Monoclinic RbK2TlBr4 from first principles

RbK2TlBr4 was derived from RbK2TlCl4 (P2/m) by replacing Cl by Br.

The geometry is from r2SCAN (our DFT code, 500 eV cutoff) under symmetry constraints. Values from the hybrid HSE06 (our DFT code) and PBEsol (our DFT code) follow a separate relaxation.

Computing times, on virtual CPUs of a shared AMD EPYC server
Method | k-points | One run
r2SCAN (our DFT code) | 3×5×3 | 46 s on 1 CPU
PBEsol (our DFT code) | 3×5×3 | 37 s on 1 CPU
rSCAN (GPAW) | 3×5×3 | not given
DD-RSH-CAM (VASP) | 2×3×2 | not given
HSE06 (our DFT code) | 2×4×2 | 60 s on 1 CPU
One run is the wall time to compute the 8-atom cell from scratch, at fixed geometry with those k-points, plus any analysis of its bands, orbitals and charges, which differs between methods. One run of DD-RSH-CAM (VASP) leaves out the run for its permittivity. Semilocal runs correct the energies, forces and stresses of HSE06 (our DFT code) for a coarse k-mesh, and a single run's time leaves them out.

Spin-orbit coupling is left out of the properties listed below, though the crystal holds Tl. The formation energy's elemental references include the Br2 molecule. The HSE06 k-mesh is coarse, which can put its gap about 0.05 eV off.

Property | Method and value
Band gap (eV) | r2SCAN gives 4.21, HSE06 gives 4.68, PBEsol gives 3.62
Formation energy (eV/atom) | r2SCAN gives −1.823, HSE06 gives −1.692, PBEsol gives −1.612
Volume per atom (Å³) | r2SCAN gives 37.70, HSE06 gives 38.73, PBEsol gives 36.35
Mean static permittivity | r2SCAN gives 7.6, PBEsol gives 8.3
Bulk modulus (GPa) | HSE06 gives 14, PBEsol gives 16
Harmonic-mean electron mass (m_e) | r2SCAN gives 0.606, HSE06 gives 0.586, PBEsol gives 0.561

In r2SCAN the gap is nearly direct; the valence edge is mainly Br p and Tl s; the conduction edge is mainly Tl p. The hybrid DD-RSH-CAM in the program VASP disagrees on the band gap, giving 6.20 eV.

At 0 K, r2SCAN finds no imaginary vibration at the zone centre.

The crystal is monoclinic (P2/m). Its primitive cell in POSCAR format:
RbK2TlBr4
1.0
8.1921 0 -0.0019
0 4.7342 0
-2.7277 0 7.7776
Br K Rb Tl
4 2 1 1
Direct
0.2507 0 0.742
0.7493 0 0.258
0.2571 0.5 0.2602
0.7429 0.5 0.7398
0 0.5 0.5
0.5 0 0.5
0 0 0
0.5 0.5 0

K has 6 Br at 3.29 to 3.33 Å; Rb has 6 Br at 3.41 Å; Tl has 6 Br at 3.37 to 3.38 Å.